Relaxed structures: ScGe2InTe5

The amount of Sb in ScGe2InTe5 was varied, by putting it in place of one Te atom (site 1 of 5) in cells of 36 and 9 atoms. In each cell the atoms and the lattice relaxed.

ScGe2InTe5 (P3m1), relaxed in rev-vdW-DF2 (Quantum ESPRESSO):
{"group": "P3m1", "cell": {"a": 4.138, "c": 17.69}, "sites": [["Ge", "1b", "1/3", "2/3", 0.3328], ["Ge", "1b", "1/3", "2/3", 0.6653], ["In", "1c", "2/3", "1/3", 0.1145], ["Sc", "1a", 0, 0, 0.8905], ["Te", "1a", 0, 0, 0.2083], ["Te", "1a", 0, 0, 0.5816], ["Te", "1b", "1/3", "2/3", 0.9913], ["Te", "1c", "2/3", "1/3", 0.4168], ["Te", "1c", "2/3", "1/3", 0.7988]]}

Sb substituting for Te (site 1 of 5) in ScGe2InTe5 (P3m1), 5% Sb, relaxed in rev-vdW-DF2 (Quantum ESPRESSO):
{"group": "P3m1", "cell": {"a": 8.276, "c": 17.583}, "sites": [["Ge", "1b", "1/3", "2/3", 0.3303], ["Ge", "1b", "1/3", "2/3", 0.6615], ["Ge", "3d", 0.3284, 0.1642, 0.3382], ["Ge", "3d", 0.3339, 0.1669, 0.6638], ["In", "1a", 0, 0, 0.1127], ["In", "3d", 0.5009, 0.0018, 0.1164], ["Sb", "1a", 0, 0, 0.4218], ["Sc", "1c", "2/3", "1/3", 0.8889], ["Sc", "3d", 0.1668, 0.3335, 0.8901], ["Te", "1a", 0, 0, 0.7974], ["Te", "1b", "1/3", "2/3", 0.9917], ["Te", "1c", "2/3", "1/3", 0.2123], ["Te", "1c", "2/3", "1/3", 0.5793], ["Te", "3d", 0.0009, 0.5005, 0.7971], ["Te", "3d", 0.1655, 0.3311, 0.5786], ["Te", "3d", 0.1658, 0.3317, 0.2091], ["Te", "3d", 0.3348, 0.1674, 0.9908], ["Te", "3d", 0.5, 0, 0.4173]]}

Sb substituting for Te (site 1 of 5) in ScGe2InTe5 (P3m1), 20% Sb, relaxed in rev-vdW-DF2 (Quantum ESPRESSO):
9
Lattice="4.1504 0 0 -2.0752 3.5943 0 0 0 17.3935" pbc="T T T"
In 0 2.396 2.035
Te 2.075 1.198 3.656
Ge 0 0 6.023
Sb 0 2.396 7.295
Te 2.075 1.198 9.995
Ge 0 0 11.483
Te 0 2.396 13.816
Sc 2.075 1.198 15.447
Te 0 0 17.218
